Relaxed structures: RuIrCo3

Films of RuIrCo3 with (110) faces were cut to different thicknesses. Each has the bulk's composition, and bare surfaces. The in-plane lattice was held at the bulk's, and all atoms relaxed.

The (110) surface of RuIrCo3 (I4mm), 3.7 Å film, spin-polarized, relaxed in PBEsol (VASP):
10
Lattice="8.8367 0.0002 0 -0.7717 3.6112 0 0 0 14.8465" pbc="T T F"
Co 5.123 1.095 6.529
Ir 8.299 1.773 6.548
Ru 1.768 0.378 6.646
Co 6.189 3.211 6.554
Co 3.202 2.572 6.652
Co 3.588 0.767 8.195
Ru 1.382 2.183 8.201
Co 6.575 1.405 8.293
Co 4.737 2.9 8.317
Ir 7.913 3.579 8.299

The (110) surface of RuIrCo3 (I4mm), 5.5 Å film, spin-polarized, relaxed in PBEsol (VASP):
15
Lattice="8.8367 0.0002 0 -0.7717 3.6112 0 0 0 16.693" pbc="T T F"
Ru 1.808 0.386 6.536
Ir 8.35 1.784 6.514
Co 5.065 1.082 6.63
Co 3.138 2.559 6.635
Co 6.221 3.217 6.608
Co 3.494 0.747 8.346
Co 6.613 1.413 8.346
Ru 1.387 2.184 8.346
Co 4.68 2.888 8.346
Ir 8.018 3.601 8.346
Co 5.065 1.082 10.062
Co 3.138 2.559 10.058
Co 6.221 3.217 10.085
Ru 1.808 0.386 10.157
Ir 8.35 1.784 10.179

The (110) surface of RuIrCo3 (I4mm), 7.4 Å film, spin-polarized, relaxed in PBEsol (VASP):
20
Lattice="8.8367 0.0002 0 -0.7717 3.6112 0 0 0 18.5395" pbc="T T F"
Ru 1.819 0.389 6.531
Ir 8.322 1.778 6.492
Co 6.182 3.209 6.648
Co 5.062 1.082 6.694
Co 3.193 2.57 6.675
Ru 1.382 2.183 8.231
Ir 8.026 3.603 8.307
Co 3.458 0.739 8.371
Co 6.649 1.421 8.354
Co 4.683 2.889 8.42
Co 5.069 1.083 10.119
Ir 8.411 1.797 10.233
Co 3.072 2.544 10.168
Co 6.263 3.226 10.185
Ru 1.768 0.378 10.309
Co 4.677 2.887 11.846
Co 3.579 0.765 11.865
Co 6.568 1.404 11.891
Ru 1.433 2.194 12.009
Ir 7.937 3.584 12.048
